OsHBr6 (C2/m)

The starting structure is a calculated one from the Alexandria database (agm005809410).

Method
r2SCAN+D3(BJ): meta-GGA DFT (our DFT code), gave the structure
HSE06+D3(BJ): hybrid DFT (VASP), at the r2SCAN+D3(BJ) geometry
rVV10: plane-wave DFT (our DFT code), relaxed for itself

Computing times, on virtual CPUs of a shared AMD EPYC server
Method | k-points | One run
r2SCAN+D3(BJ) (our DFT code) | 4×3×3 | 53 s on 2 CPUs
rVV10 (our DFT code) | 4×3×3 | 38 s on 2 CPUs
TASK (GPAW) | 4×3×3 | not given
mBEEF (VASP) | 4×3×3 | not given
r2SCAN+SOC (VASP) | 4×3×3 | not given
TPSSh (VASP) | 2×2×2 | not given
HSE06+D3(BJ) (VASP) | 2×2×2 | not given
One run is the wall time to compute the 16-atom cell from scratch, at fixed geometry with those k-points, plus any analysis of its bands, orbitals and charges, which differs between methods.

Spin-orbit coupling is left out of the properties listed below, though the crystal holds Os. The formation energy's elemental references include the Br2 molecule. Bulk OsHBr6 was computed with one antiparallel order, which can lower its symmetry. At its relaxed geometry under rVV10, the parallel order ends about 95 meV per magnetic atom higher, and no other order was tried.

Properties
Property | r2SCAN+D3(BJ) | HSE06+D3(BJ) | rVV10
Band gap (eV) | 0.63 | 1.25 | 0.24
Formation energy (eV/atom) | −0.423 | n/a | −0.424
Volume per atom (Å³) | 26.95 | n/a | 26.44
Bulk modulus (GPa) | n/a | n/a | 17
Harmonic-mean electron mass (m_e) | 2.188 | n/a | n/a

In r2SCAN+D3(BJ) the gap is indirect; the conduction edge is mainly Os d and Br p.

Stability
At 0 K, r2SCAN+D3(BJ) finds it unstable, with imaginary vibration at the zone centre (down to 28i cm⁻¹).

Structure
data_OsHBr6
_symmetry_space_group_name_H-M 'C2/m'
_symmetry_Int_Tables_number 12
_cell_length_a 6.554
_cell_length_b 11.153
_cell_length_c 6.381
_cell_angle_alpha 90
_cell_angle_beta 112.41
_cell_angle_gamma 90
loop_
_atom_site_label
_atom_site_fract_x
_atom_site_fract_y
_atom_site_fract_z
H1 0 0 0.5
Br1 0.2209 0 0.7509
Br2 0.241 0.1547 0.2367
Os1 0 0 0